Computed properties of La4Pd3Rh (P-1)

La4Pd3Rh was built from LaRh (Cmcm) by replacing 75% of the Rh by Pd in an ordered pattern, then rearranging the Pd and Rh atoms into a pattern of space group P1.

Method
r2SCAN: meta-GGA DFT (our DFT code), gave the structure
HSE06: hybrid DFT (our DFT code), at the r2SCAN geometry
PBEsol: plane-wave DFT (our DFT code), relaxed for itself

Computing times, on virtual CPUs of a shared AMD EPYC server
Method | k-points | One run
r2SCAN (our DFT code) | 5×5×5 | 3.5 min on 2 CPUs
r2SCAN (VASP) | 5×5×5 | not given
PBEsol (our DFT code) | 5×5×5 | 2.2 min on 2 CPUs
mBEEF (VASP) | 5×5×5 | not given
r2SCAN+SOC (our DFT code) | 5×5×5 | 4 min on 8 CPUs
HSE06 (our DFT code) | 5×5×5 | 92 s on 16 CPUs
One run is the wall time to compute the 16-atom cell from scratch, at fixed geometry with those k-points, plus any analysis of its bands, orbitals and charges, which differs between methods.

HSE06 tends to make a metal's bands too wide and its moments too large, so a GGA is often nearer to measurement. The density of states is a broadened average over interpolated bands, and can be 20% or more from the value at the Fermi level itself. The k-mesh alone can make changes of about 3% in the density of states, so its trend here is hardly resolved.

Structure
{"space_group": "P-1 (No. 2)", "abc_angstrom": [7.458, 7.473, 7.954], "angles": [74.58, 74.7, 74.07], "sites": [["Pd", "2i", 0.2861, 0.539, 0.2903], ["Pd", "2i", 0.2121, 0.9622, 0.2081], ["Pd", "2i", 0.7126, 0.4621, 0.2034], ["Rh", "2i", 0.7811, 0.027, 0.2981], ["La", "2i", 0.0132, 0.2543, 0.4349], ["La", "2i", 0.5039, 0.2332, 0.0724], ["La", "2i", 0.4919, 0.233, 0.5633], ["La", "2i", 0.0219, 0.253, 0.9292]]}

Properties
Formation energy (eV/atom): r2SCAN gives −0.846, PBEsol gives −0.755
Volume per atom (Å³): r2SCAN gives 25.14, PBEsol gives 24.05
Density of states within 0.4 eV of E_F (states/eV per atom): r2SCAN gives 0.68, HSE06 gives 0.60, PBEsol gives 0.69

It has no band gap in r2SCAN. It has none in HSE06 either.

Stability
At 0 K, the machine-learned potential PET-MAD-S 1.6 finds no imaginary vibration at the zone centre. In r2SCAN another ordering, of space group P-1, lies 2 meV/atom lower.